Hexagonal CaMg6La from first principles

The starting structure is a calculated one from the Alexandria database (agm003772376).

VASP relaxed the cell in PBEsol, with PBE PAW potentials (Mg, Ca_sv, La), a 500 eV cutoff, Gaussian smearing of 0.1 eV. That geometry also served for the hybrid HSE06 (our DFT code). A copy was also relaxed with the machine-learned potential MACE-MPA-0 and r2SCAN (our DFT code).

Computing times, on virtual CPUs of a shared AMD EPYC server
Method | k-points | One run
PBEsol (VASP) | 7×6×6 | not given
r2SCAN (our DFT code) | 7×6×6 | 25 s on 1 CPU
HISS (our DFT code) | 6×5×5 | 3.2 min on 4 CPUs
HSE06 (our DFT code) | 6×5×5 | 2.9 min on 4 CPUs
MACE-MPA-0 | n/a | under 1 s on 1 CPU
One run is the wall time to compute the 8-atom cell from scratch, at fixed geometry with those k-points, plus any analysis of its bands, orbitals and charges, which differs between methods.

HSE06 tends to make a metal's bands too wide and its moments too large, so a GGA is often nearer to measurement. The density of states is a broadened average over interpolated bands, and can be 20% or more from the value at the Fermi level itself.

The crystal is hexagonal (P-6m2). Its primitive cell in extended XYZ format, in Å:
8
Lattice="5.2495 0 0 0 3.4169 5.9183 0 -3.4169 5.9183" pbc="T T T"
Mg 0 0 6.109
Mg 2.625 0 2.337
Mg 0 -1.647 3.256
Mg 0 1.647 3.256
Mg 2.625 -1.619 5.142
Mg 2.625 1.619 5.142
Ca 0 0 0.261
La 2.625 0 8.152

Property | Method and value
Formation energy (eV/atom) | PBEsol gives −0.057, MACE-MPA-0 gives −0.065, r2SCAN gives −0.058
Volume per atom (Å³) | PBEsol gives 26.54, MACE-MPA-0 gives 27.08, r2SCAN gives 27.37
Bulk modulus (GPa) | MACE-MPA-0 gives 29
Density of states at E_F (states/eV per atom) | PBEsol gives 0.88, HSE06 gives 0.72, r2SCAN gives 0.80
Shear modulus (GPa) | MACE-MPA-0 gives 6
Highest phonon at Γ (cm⁻¹) | MACE-MPA-0 gives 213, r2SCAN gives 231

It has no band gap in PBEsol, and the states at the Fermi level are mainly La d and Mg p. It has none in HISS or HSE06 either.

At 0 K, PBEsol in our DFT code finds no imaginary vibration at the zone centre, though BEEF-vdW in the program VASP finds almost no stiffness against one strain.